Relaxed structures: V2TaTiC4

Biaxial strain was applied to V2TaTiC4 in the (100) plane. Positive strain is tensile. Indices refer to the conventional cell of the ordered crystal (P2/c). On the hexagonal axes of the simpler crystal in which Ti and Ta aren't told apart, (100) is of the type {0001}. The atoms and the rest of the lattice relaxed, so that the only stress is the imposed one.

V2TaTiC4 (P2/c), relaxed in PBE:
{"group": "P2/c", "cell": {"a": 5.24, "b": 6.074, "c": 5.253, "beta": 109.47}, "sites": [["C", "4g", 0.2598, 0.3775, 0.0052], ["C", "4g", 0.2621, 0.1272, 0.5018], ["Ta", "2e", 0, 0.1279, 0.75], ["Ti", "2e", 0, 0.3771, 0.25], ["V", "2f", 0.5, 0.1296, 0.25], ["V", "2f", 0.5, 0.3793, 0.75]]}

V2TaTiC4 (P2/c), -1.5% biaxial strain in the (100) plane, relaxed in PBE:
{"group": "P2/c", "cell": {"a": 5.276, "b": 5.982, "c": 5.174, "beta": 109.07}, "sites": [["C", "4g", 0.2601, 0.3777, 0.0055], ["C", "4g", 0.2626, 0.1275, 0.5019], ["Ta", "2e", 0, 0.1279, 0.75], ["Ti", "2e", 0, 0.377, 0.25], ["V", "2f", 0.5, 0.1285, 0.25], ["V", "2f", 0.5, 0.3783, 0.75]]}

V2TaTiC4 (P2/c), -0.75% biaxial strain in the (100) plane, relaxed in PBE:
{"group": "P2/c", "cell": {"a": 5.258, "b": 6.028, "c": 5.213, "beta": 109.27}, "sites": [["C", "4g", 0.2599, 0.3776, 0.0053], ["C", "4g", 0.2624, 0.1273, 0.5019], ["Ta", "2e", 0, 0.1279, 0.75], ["Ti", "2e", 0, 0.3771, 0.25], ["V", "2f", 0.5, 0.129, 0.25], ["V", "2f", 0.5, 0.3788, 0.75]]}

V2TaTiC4 (P2/c), +0.75% biaxial strain in the (100) plane, relaxed in PBE:
{"group": "P2/c", "cell": {"a": 5.223, "b": 6.119, "c": 5.292, "beta": 109.67}, "sites": [["C", "4g", 0.2596, 0.3773, 0.005], ["C", "4g", 0.2619, 0.127, 0.5018], ["Ta", "2e", 0, 0.1279, 0.75], ["Ti", "2e", 0, 0.3772, 0.25], ["V", "2f", 0.5, 0.1302, 0.25], ["V", "2f", 0.5, 0.3799, 0.75]]}

V2TaTiC4 (P2/c), +1.5% biaxial strain in the (100) plane, relaxed in PBE:
{"group": "P2/c", "cell": {"a": 5.206, "b": 6.165, "c": 5.332, "beta": 109.88}, "sites": [["C", "4g", 0.2594, 0.3772, 0.0049], ["C", "4g", 0.2616, 0.1269, 0.5018], ["Ta", "2e", 0, 0.1279, 0.75], ["Ti", "2e", 0, 0.3773, 0.25], ["V", "2f", 0.5, 0.1307, 0.25], ["V", "2f", 0.5, 0.3805, 0.75]]}

V2TaTiC4 (P2/c), +1.5% biaxial strain in the (100) plane, other dimensions held, relaxed in PBE:
{"group": "P2/c", "cell": {"a": 5.249, "b": 6.165, "c": 5.332, "beta": 109.74}, "sites": [["C", "4g", 0.2594, 0.3771, 0.0048], ["C", "4g", 0.2613, 0.1268, 0.5018], ["Ta", "2e", 0, 0.1279, 0.75], ["Ti", "2e", 0, 0.3773, 0.25], ["V", "2f", 0.5, 0.1306, 0.25], ["V", "2f", 0.5, 0.3803, 0.75]]}
